Relaxed structures: ThNI

The amount of Br in a sheet of ThNI was varied, by putting it in place of one I atom in cells of 24 and 12 atoms. In each cell the atoms and the in-plane lattice relaxed.

A sheet of ThNI, relaxed in HSE06 (our DFT code):
6
Lattice="4.0994 0 0 0 4.0994 0 0 0 19.3101" pbc="T T F"
I 2.05 0 6.519
Th 0 2.05 8.527
N 0 0 9.655
N 2.05 2.05 9.655
Th 2.05 0 10.783
I 0 2.05 12.791

A sheet of ThNI, relaxed in r2SCAN (our DFT code):
6
Lattice="4.1166 0 0 0 4.1166 0 0 0 19.3101" pbc="T T F"
I 2.058 0 6.509
Th 0 2.058 8.518
N 0 0 9.655
N 2.058 2.058 9.655
Th 2.058 0 10.792
I 0 2.058 12.802

A sheet of ThNI, relaxed in PBEsol+D3(BJ)+SOC (our DFT code):
6
Lattice="4.0336 0 0 0 4.0336 0 0 0 19.3101" pbc="T T F"
I 2.017 0 6.571
Th 0 2.017 8.511
N 0 0 9.655
N 2.017 2.017 9.655
Th 2.017 0 10.799
I 0 2.017 12.739

Br substituting for I in a sheet of ThNI, 12.5% Br, relaxed in HSE06 (our DFT code):
24
Lattice="8.1799 0 0 0 8.1799 0 0 0 19.3101" pbc="T T F"
I 2.048 4.093 6.523
I 6.132 4.093 6.523
I 2.048 8.177 6.523
I 6.132 8.177 6.523
Th 0 2.045 8.525
Th 4.09 2.045 8.531
Th 0 6.135 8.531
Th 4.09 6.135 8.548
N 0 -0.001 9.656
N 4.09 0.003 9.675
N 2.046 2.045 9.656
N 6.134 2.045 9.656
N 0 4.091 9.656
N 4.09 4.087 9.675
N 2.042 6.135 9.675
N 6.138 6.135 9.675
Th 2.038 0.007 10.798
Th 6.142 0.007 10.798
Th 2.038 4.083 10.798
Th 6.142 4.083 10.798
Br 0 2.045 12.523
I 4.09 2.045 12.821
I 0 6.135 12.821
I 4.09 6.135 12.807

Br substituting for I in a sheet of ThNI, 12.5% Br, relaxed in PBEsol (VASP):
24
Lattice="8.1255 0 0 0 8.1255 0 0 0 19.3101" pbc="T T F"
I 2.035 4.066 6.566
I 6.091 4.066 6.566
I 2.035 8.122 6.566
I 6.091 8.122 6.566
Th 0 2.031 8.513
Th 4.063 2.031 8.521
Th 0 6.094 8.521
Th 4.063 6.094 8.54
N 0 0 9.655
N 4.063 0.003 9.677
N 2.032 2.031 9.655
N 6.094 2.031 9.655
N 0 4.063 9.655
N 4.063 4.059 9.677
N 2.028 6.094 9.677
N 6.097 6.094 9.677
Th 2.023 0.008 10.809
Th 6.102 0.008 10.809
Th 2.023 4.054 10.809
Th 6.102 4.054 10.809
Br 0 2.031 12.486
I 4.063 2.031 12.775
I 0 6.094 12.775
I 4.063 6.094 12.762

Br substituting for I in a sheet of ThNI, 12.5% Br, relaxed in r2SCAN (our DFT code):
24
Lattice="8.2133 0 0 0 8.2133 0 0 0 19.3101" pbc="T T F"
I 2.056 4.109 6.512
I 6.157 4.109 6.512
I 2.056 8.211 6.512
I 6.157 8.211 6.512
Th 0 2.053 8.516
Th 4.107 2.053 8.523
Th 0 6.16 8.523
Th 4.107 6.16 8.54
N 4.107 0.003 9.676
N 2.054 2.053 9.656
N 6.159 2.053 9.656
N 0 4.107 9.656
N 4.107 4.104 9.676
N 2.051 6.16 9.676
N 6.163 6.16 9.676
N 0 8.212 9.656
Th 2.046 0.008 10.808
Th 6.168 0.008 10.808
Th 2.046 4.099 10.808
Th 6.168 4.099 10.808
Br 0 2.053 12.525
I 4.107 2.053 12.834
I 0 6.16 12.834
I 4.107 6.16 12.818

Br substituting for I in a sheet of ThNI, 12.5% Br, relaxed in PBEsol+D3(BJ)+SOC (our DFT code):
24
Lattice="8.0485 0 0 0 8.0485 0 0 0 19.3101" pbc="T T F"
I 2.016 4.028 6.574
I 6.033 4.028 6.574
I 2.016 8.045 6.574
I 6.033 8.045 6.574
Th 0 2.012 8.506
Th 4.024 2.012 8.516
Th 0 6.036 8.516
Th 4.024 6.036 8.534
N 0 0 9.655
N 4.024 0.003 9.676
N 2.012 2.012 9.655
N 6.037 2.012 9.655
N 0 4.024 9.655
N 4.024 4.021 9.676
N 2.009 6.036 9.676
N 6.04 6.036 9.676
Th 2.004 0.008 10.814
Th 6.045 0.008 10.814
Th 2.004 4.016 10.814
Th 6.045 4.016 10.814
Br 0 2.012 12.484
I 4.024 2.012 12.767
I 0 6.036 12.767
I 4.024 6.036 12.753

Br substituting for I in a sheet of ThNI, 25% Br, relaxed in HSE06 (our DFT code):
12
Lattice="-4.0803 4.0803 0 -4.0803 -4.0803 0 0 0 19.3101" pbc="T T F"
I -6.121 0 6.526
I -2.04 0 6.526
Th -4.08 -2.04 8.546
Th -4.08 2.04 8.536
N -4.08 0.003 9.677
N -6.117 2.04 9.677
N -2.044 2.04 9.677
N -4.08 4.077 9.677
Th -6.121 0 10.813
Th -2.04 0 10.813
Br -4.08 -2.04 12.541
I -4.08 2.04 12.851

Br substituting for I in a sheet of ThNI, 25% Br, relaxed in PBEsol (VASP):
12
Lattice="-4.0529 4.0529 0 -4.0529 -4.0529 0 0 0 19.3101" pbc="T T F"
I -6.079 0 6.568
I -2.026 0 6.568
Th -4.053 -2.026 8.535
Th -4.053 2.026 8.525
N -4.053 0.003 9.677
N -6.076 2.026 9.677
N -2.03 2.026 9.677
N -4.053 4.05 9.677
Th -6.079 0 10.824
Th -2.026 0 10.824
Br -4.053 -2.026 12.504
I -4.053 2.026 12.804

Br substituting for I in a sheet of ThNI, 25% Br, relaxed in r2SCAN (our DFT code):
12
Lattice="-4.096 4.096 0 -4.096 -4.096 0 0 0 19.3101" pbc="T T F"
I -6.144 0 6.515
I -2.048 0 6.515
Th -4.096 -2.048 8.538
Th -4.096 2.048 8.528
N -4.096 0.004 9.677
N -6.14 2.048 9.677
N -2.052 2.048 9.677
N -4.096 4.092 9.677
Th -6.144 0 10.823
Th -2.048 0 10.823
Br -4.096 -2.048 12.543
I -4.096 2.048 12.865

Br substituting for I in a sheet of ThNI, 25% Br, relaxed in PBEsol+D3(BJ)+SOC (our DFT code):
12
Lattice="-4.0148 4.0148 0 -4.0148 -4.0148 0 0 0 19.3101" pbc="T T F"
I -6.022 0 6.576
I -2.007 0 6.576
Th -4.015 -2.007 8.529
Th -4.015 2.007 8.52
N -4.015 0.003 9.676
N -6.019 2.007 9.676
N -2.01 2.007 9.676
N -4.015 4.012 9.676
Th -6.022 0 10.829
Th -2.007 0 10.829
Br -4.015 -2.007 12.5
I -4.015 2.007 12.796
